Relaxed structures: IrAl3

Films of IrAl3 with (0001) faces were cut to different thicknesses. Each has the bulk's composition, and bare surfaces. The in-plane lattice was held at the bulk's, and all atoms relaxed.

IrAl3 (P63/mmc), relaxed in r2SCAN-L (VASP):
{"group": "P6_3/mmc", "cell": {"a": 4.267, "c": 7.749}, "sites": [["Al", "2b", 0, 0, 0.25], ["Al", "4f", "1/3", "2/3", 0.5798], ["Ir", "2c", "1/3", "2/3", 0.25]]}

IrAl3 (P63/mmc), relaxed in rMS-RPBEl (VASP):
{"group": "P6_3/mmc", "cell": {"a": 4.291, "c": 7.774}, "sites": [["Al", "2b", 0, 0, 0.25], ["Al", "4f", "1/3", "2/3", 0.5789], ["Ir", "2c", "1/3", "2/3", 0.25]]}

The (0001) surface of IrAl3 (P63/mmc), 3.9 Å film, relaxed in r2SCAN (our DFT code):
4
Lattice="4.27 0 0 -2.135 3.698 0 0 0 15.6455" pbc="T T F"
Al 2.135 1.233 6.574
Al 0 0 7.823
Ir 0 2.465 7.823
Al 2.135 1.233 9.072

The (0001) surface of IrAl3 (P63/mmc), 3.9 Å film, relaxed in PBEsol (our DFT code):
4
Lattice="4.2678 0 0 -2.1339 3.696 0 0 0 15.6455" pbc="T T F"
Al 2.134 1.232 6.558
Al 0 0 7.823
Ir 0 2.464 7.823
Al 2.134 1.232 9.087

The (0001) surface of IrAl3 (P63/mmc), 3.9 Å film, relaxed in LDA (GPAW):
4
Lattice="4.2406 0 0 -2.1203 3.6725 0 0 0 15.6455" pbc="T T F"
Al 2.12 1.224 6.564
Al 0 0 7.823
Ir 0 2.448 7.823
Al 2.12 1.224 9.081

The (0001) surface of IrAl3 (P63/mmc), 3.9 Å film, relaxed in rMS-RPBEl (VASP):
4
Lattice="4.2911 0 0 -2.1456 3.7162 0 0 0 15.6455" pbc="T T F"
Al 2.146 1.239 6.544
Al 0 0 7.823
Ir 0 2.477 7.823
Al 2.146 1.239 9.102

The (0001) surface of IrAl3 (P63/mmc), 7.7 Å film, relaxed in r2SCAN (our DFT code):
8
Lattice="4.27 0 0 -2.135 3.698 0 0 0 19.5178" pbc="T T F"
Al 2.135 1.233 6.619
Al 0 0 7.649
Ir 0 2.465 7.85
Al 2.135 1.233 9.181
Al 0 2.465 10.337
Ir 2.135 1.233 11.668
Al 0 0 11.869
Al 0 2.465 12.898

The (0001) surface of IrAl3 (P63/mmc), 7.7 Å film, relaxed in PBEsol (our DFT code):
8
Lattice="4.2678 0 0 -2.1339 3.696 0 0 0 19.5178" pbc="T T F"
Al 2.134 1.232 6.593
Al 0 0 7.67
Ir 0 2.464 7.856
Al 2.134 1.232 9.174
Al 0 2.464 10.344
Ir 2.134 1.232 11.662
Al 0 0 11.848
Al 0 2.464 12.925

The (0001) surface of IrAl3 (P63/mmc), 7.7 Å film, relaxed in LDA (GPAW):
8
Lattice="4.2406 0 0 -2.1203 3.6725 0 0 0 19.5178" pbc="T T F"
Al 2.12 1.224 6.61
Al 0 0 7.674
Ir 0 2.448 7.87
Al 2.12 1.224 9.175
Al 0 2.448 10.343
Ir 2.12 1.224 11.648
Al 0 0 11.844
Al 0 2.448 12.908

The (0001) surface of IrAl3 (P63/mmc), 7.7 Å film, relaxed in rMS-RPBEl (VASP):
8
Lattice="4.2911 0 0 -2.1456 3.7162 0 0 0 19.5178" pbc="T T F"
Al 2.146 1.239 6.56
Al 0 0 7.668
Ir 0 2.477 7.847
Al 2.146 1.239 9.166
Al 0 2.477 10.352
Ir 2.146 1.239 11.671
Al 0 0 11.849
Al 0 2.477 12.957

The (0001) surface of IrAl3 (P63/mmc), 11.6 Å film, relaxed in r2SCAN (our DFT code):
12
Lattice="4.27 0 0 -2.135 3.698 0 0 0 23.3901" pbc="T T F"
Al 2.135 1.233 6.595
Al 0 0 7.64
Ir 0 2.465 7.871
Al 2.135 1.233 9.147
Al 0 2.465 10.362
Al 0 0 11.695
Ir 2.135 1.233 11.695
Al 0 2.465 13.028
Al 2.135 1.233 14.243
Ir 0 2.465 15.519
Al 0 0 15.751
Al 2.135 1.233 16.795

The (0001) surface of IrAl3 (P63/mmc), 11.6 Å film, relaxed in PBEsol (our DFT code):
12
Lattice="4.2678 0 0 -2.1339 3.696 0 0 0 23.3901" pbc="T T F"
Al 2.134 1.232 6.59
Al 0 0 7.669
Ir 0 2.464 7.87
Al 2.134 1.232 9.152
Al 0 2.464 10.361
Al 0 0 11.695
Ir 2.134 1.232 11.695
Al 0 2.464 13.029
Al 2.134 1.232 14.238
Ir 0 2.464 15.52
Al 0 0 15.721
Al 2.134 1.232 16.8

The (0001) surface of IrAl3 (P63/mmc), 11.6 Å film, relaxed in LDA (GPAW):
12
Lattice="4.2406 0 0 -2.1203 3.6725 0 0 0 23.3901" pbc="T T F"
Al 2.12 1.224 6.622
Al 0 0 7.687
Ir 0 2.448 7.896
Al 2.12 1.224 9.167
Al 0 2.448 10.37
Al 0 0 11.695
Ir 2.12 1.224 11.695
Al 0 2.448 13.02
Al 2.12 1.224 14.223
Ir 0 2.448 15.494
Al 0 0 15.703
Al 2.12 1.224 16.768

The (0001) surface of IrAl3 (P63/mmc), 11.6 Å film, relaxed in rMS-RPBEl (VASP):
12
Lattice="4.2911 0 0 -2.1456 3.7162 0 0 0 23.3901" pbc="T T F"
Al 2.146 1.239 6.551
Al 0 0 7.658
Ir 0 2.477 7.85
Al 2.146 1.239 9.136
Al 0 2.477 10.354
Al 0 0 11.695
Ir 2.146 1.239 11.695
Al 0 2.477 13.036
Al 2.146 1.239 14.254
Ir 0 2.477 15.54
Al 0 0 15.732
Al 2.146 1.239 16.84

The (0001) surface of IrAl3 (P63/mmc), 15.5 Å film, relaxed in r2SCAN (our DFT code):
16
Lattice="4.27 0 0 -2.135 3.698 0 0 0 27.2624" pbc="T T F"
Al 2.135 1.233 6.579
Al 0 0 7.633
Ir 0 2.465 7.879
Al 2.135 1.233 9.136
Al 0 2.465 10.351
Al 0 0 11.674
Ir 2.135 1.233 11.708
Al 0 2.465 13.001
Al 2.135 1.233 14.262
Al 0 0 15.589
Ir 0 2.465 15.555
Al 2.135 1.233 16.911
Al 0 2.465 18.126
Ir 2.135 1.233 19.384
Al 0 0 19.629
Al 0 2.465 20.684

The (0001) surface of IrAl3 (P63/mmc), 15.5 Å film, relaxed in PBEsol (our DFT code):
16
Lattice="4.2678 0 0 -2.1339 3.696 0 0 0 27.2624" pbc="T T F"
Al 2.134 1.232 6.581
Al 0 0 7.669
Ir 0 2.464 7.877
Al 2.134 1.232 9.149
Al 0 2.464 10.356
Al 0 0 11.682
Ir 2.134 1.232 11.707
Al 0 2.464 13.008
Al 2.134 1.232 14.255
Al 0 0 15.581
Ir 0 2.464 15.556
Al 2.134 1.232 16.906
Al 0 2.464 18.113
Ir 2.134 1.232 19.386
Al 0 0 19.593
Al 0 2.464 20.681

The (0001) surface of IrAl3 (P63/mmc), 15.5 Å film, relaxed in LDA (GPAW):
16
Lattice="4.2406 0 0 -2.1203 3.6725 0 0 0 27.2624" pbc="T T F"
Al 2.12 1.224 6.615
Al 0 0 7.694
Ir 0 2.448 7.918
Al 2.12 1.224 9.172
Al 0 2.448 10.378
Al 0 0 11.692
Ir 2.12 1.224 11.719
Al 0 2.448 13.011
Al 2.12 1.224 14.252
Ir 0 2.448 15.543
Al 0 0 15.57
Al 2.12 1.224 16.885
Al 0 2.448 18.09
Ir 2.12 1.224 19.344
Al 0 0 19.568
Al 0 2.448 20.647

The (0001) surface of IrAl3 (P63/mmc), 15.5 Å film, relaxed in rMS-RPBEl (VASP):
16
Lattice="4.2911 0 0 -2.1456 3.7162 0 0 0 27.2624" pbc="T T F"
Al 2.146 1.239 6.517
Al 0 0 7.644
Ir 0 2.477 7.85
Al 2.146 1.239 9.118
Al 0 2.477 10.34
Al 0 0 11.67
Ir 2.146 1.239 11.696
Al 0 2.477 13.007
Al 2.146 1.239 14.256
Al 0 0 15.593
Ir 0 2.477 15.567
Al 2.146 1.239 16.923
Al 0 2.477 18.144
Ir 2.146 1.239 19.412
Al 0 0 19.618
Al 0 2.477 20.746
